Relaxed structures: CaInN

In CaInN, every In atom was replaced by Ga or Tl. Each began in the structure of CaInN, and the atoms and the lattice relaxed within its symmetry.

CaInN (P4/nmm), relaxed in LDA (ABINIT):
{"group": "P4/nmm", "origin": 2, "cell": {"a": 3.575, "c": 8.061}, "sites": [["Ca", "2c", 0.25, 0.25, 0.8669], ["In", "2c", 0.25, 0.25, 0.4072], ["N", "2c", 0.25, 0.25, 0.1533]]}

CaInN (P4/nmm), relaxed in MS-B86bl (VASP):
{"group": "P4/nmm", "origin": 2, "cell": {"a": 3.679, "c": 8.303}, "sites": [["Ca", "2c", 0.25, 0.25, 0.864], ["In", "2c", 0.25, 0.25, 0.4065], ["N", "2c", 0.25, 0.25, 0.1547]]}

CaInN (P4/nmm), relaxed in optB88-vdW (SIESTA):
{"group": "P4/nmm", "origin": 2, "cell": {"a": 3.667, "c": 8.311}, "sites": [["Ca", "2c", 0.25, 0.25, 0.8679], ["In", "2c", 0.25, 0.25, 0.4061], ["N", "2c", 0.25, 0.25, 0.1518]]}

CaGaN (P4/nmm), relaxed in r2SCAN (VASP):
{"group": "P4/nmm", "origin": 2, "cell": {"a": 3.567, "c": 7.521}, "sites": [["Ca", "2c", 0.25, 0.25, 0.8508], ["Ga", "2c", 0.25, 0.25, 0.418], ["N", "2c", 0.25, 0.25, 0.1724]]}

CaGaN (P4/nmm), relaxed in MS-B86bl (VASP):
{"group": "P4/nmm", "origin": 2, "cell": {"a": 3.61, "c": 7.592}, "sites": [["Ca", "2c", 0.25, 0.25, 0.8484], ["Ga", "2c", 0.25, 0.25, 0.4165], ["N", "2c", 0.25, 0.25, 0.1723]]}

CaGaN (P4/nmm), relaxed in optB88-vdW (SIESTA):
{"group": "P4/nmm", "origin": 2, "cell": {"a": 3.587, "c": 7.559}, "sites": [["Ca", "2c", 0.25, 0.25, 0.8517], ["Ga", "2c", 0.25, 0.25, 0.4187], ["N", "2c", 0.25, 0.25, 0.1695]]}

CaTlN (P4/nmm), relaxed in PBEsol (VASP):
{"group": "P4/nmm", "origin": 2, "cell": {"a": 3.653, "c": 8.452}, "sites": [["Ca", "2c", 0.25, 0.25, 0.8709], ["N", "2c", 0.25, 0.25, 0.1462], ["Tl", "2c", 0.25, 0.25, 0.4013]]}

CaTlN (P4/nmm), relaxed in LDA (ABINIT):
{"group": "P4/nmm", "origin": 2, "cell": {"a": 3.601, "c": 8.328}, "sites": [["Ca", "2c", 0.25, 0.25, 0.8709], ["N", "2c", 0.25, 0.25, 0.1458], ["Tl", "2c", 0.25, 0.25, 0.4023]]}

CaTlN (P4/nmm), relaxed in MS-B86bl (VASP):
{"group": "P4/nmm", "origin": 2, "cell": {"a": 3.717, "c": 8.531}, "sites": [["Ca", "2c", 0.25, 0.25, 0.8667], ["N", "2c", 0.25, 0.25, 0.148], ["Tl", "2c", 0.25, 0.25, 0.4028]]}

CaTlN (P4/nmm), relaxed in optB88-vdW (SIESTA):
{"group": "P4/nmm", "origin": 2, "cell": {"a": 3.656, "c": 8.93}, "sites": [["Ca", "2c", 0.25, 0.25, 0.8758], ["N", "2c", 0.25, 0.25, 0.1412], ["Tl", "2c", 0.25, 0.25, 0.3932]]}
